Relaxed structures: Zn5S3Se2

Films of Zn5S3Se2 with (100) faces were cut to different thicknesses. Each has the bulk's composition, and bare surfaces. Indices refer to the conventional cell of the ordered crystal (C2). On the cubic axes of the simpler crystal in which S and Se aren't told apart, (100) is of the type {310}. The in-plane lattice was held at the bulk's, and all atoms relaxed.

The (100) surface of Zn5S3Se2 (C2), 4.3 Å film, relaxed in PBEsol:
10
Lattice="8.6392 0 0 0 5.4659 0 0 0 16.461" pbc="T T F"
Se 3.191 3.859 6.341
S 6.111 0.696 7.202
Zn 2.351 2.281 7.794
Zn 1.498 4.788 7.807
S 8.636 3.164 8.23
Zn 4.316 5.018 8.23
Zn 6.281 2.281 8.667
Zn 7.134 4.788 8.654
S 2.521 0.696 9.259
Se 5.441 3.859 10.12

The (100) surface of Zn5S3Se2 (C2), 8.6 Å film, relaxed in PBEsol:
20
Lattice="8.6392 0 0 0 5.4659 0 0 0 20.7822" pbc="T T F"
Se 3.487 3.63 6.157
S 5.979 0.942 7.191
Zn 2.178 2.507 7.614
Zn 7.361 4.828 7.554
Zn 4.207 5.006 7.911
S 0.061 3.345 8.366
S 2.535 0.774 9.07
Zn 6.811 2.002 9.064
Se 5.136 3.563 9.857
Zn 0.893 4.831 10.017
Zn 3.416 2.098 10.765
Se 7.812 0.83 10.925
S 1.774 3.507 11.712
Zn 6.137 4.735 11.718
S 4.247 0.612 12.416
Zn 0.102 2.273 12.872
Zn 5.587 2.095 13.229
Zn 2.131 5.24 13.168
S 6.969 3.675 13.592
Se 0.822 0.897 14.625

The (100) surface of Zn5S3Se2 (C2), 13.0 Å film, relaxed in PBEsol:
30
Lattice="8.6392 0 0 0 5.4659 0 0 0 25.1035" pbc="T T F"
Se 3.467 3.657 6.156
S 5.975 0.963 7.19
Zn 7.372 4.858 7.546
Zn 2.207 2.504 7.631
Zn 4.221 5.001 7.92
S 0.065 3.359 8.349
Zn 6.787 2.067 9.046
S 2.573 0.788 9.1
Se 5.106 3.596 9.878
Zn 0.929 4.847 9.986
Se 7.769 0.77 10.846
Zn 3.434 2.093 10.829
S 1.766 3.508 11.683
Zn 5.978 4.856 11.748
S 4.312 0.798 12.552
Zn 8.632 2.29 12.552
S 6.859 3.508 13.42
Zn 2.647 4.856 13.356
Se 0.856 0.77 14.257
Zn 5.191 2.093 14.274
Zn 7.696 4.847 15.117
Se 3.519 3.596 15.226
S 6.052 0.788 16.004
Zn 1.838 2.067 16.057
S 8.56 3.359 16.755
Zn 4.404 5.001 17.183
Zn 6.418 2.504 17.472
Zn 1.253 4.858 17.557
S 2.65 0.963 17.914
Se 5.157 3.657 18.948

The (100) surface of Zn5S3Se2 (C2), 17.3 Å film, relaxed in PBEsol:
40
Lattice="8.6392 0 0 0 5.4659 0 0 0 29.4247" pbc="T T F"
Se 3.483 3.668 6.161
S 5.982 0.971 7.187
Zn 7.378 4.866 7.54
Zn 2.219 2.512 7.631
Zn 4.231 5.012 7.928
S 0.072 3.365 8.34
Zn 6.796 2.075 9.042
S 2.581 0.8 9.104
Se 5.119 3.604 9.883
Zn 0.933 4.855 9.977
Se 7.774 0.776 10.841
Zn 3.442 2.108 10.834
S 1.767 3.523 11.679
Zn 5.994 4.855 11.758
S 4.322 0.801 12.55
Zn 0.003 2.288 12.548
Zn 2.619 4.904 13.342
S 6.886 3.516 13.436
Se 0.831 0.794 14.277
Zn 5.231 2.099 14.257
Se 3.47 3.527 15.148
Zn 7.71 4.832 15.168
S 6.055 0.783 15.989
Zn 1.683 2.171 16.082
S 8.619 3.534 16.875
Zn 4.298 5.021 16.877
S 2.535 0.791 17.746
Zn 6.947 2.122 17.667
Se 5.167 3.509 18.584
Zn 0.86 4.841 18.591
Zn 3.369 2.122 19.448
Se 7.822 0.871 19.541
S 1.72 3.533 20.321
Zn 6.145 4.808 20.382
S 4.229 0.632 21.085
Zn 0.07 2.279 21.496
Zn 2.082 5.245 21.793
Zn 5.563 2.133 21.884
S 6.959 3.704 22.238
Se 0.819 0.935 23.263
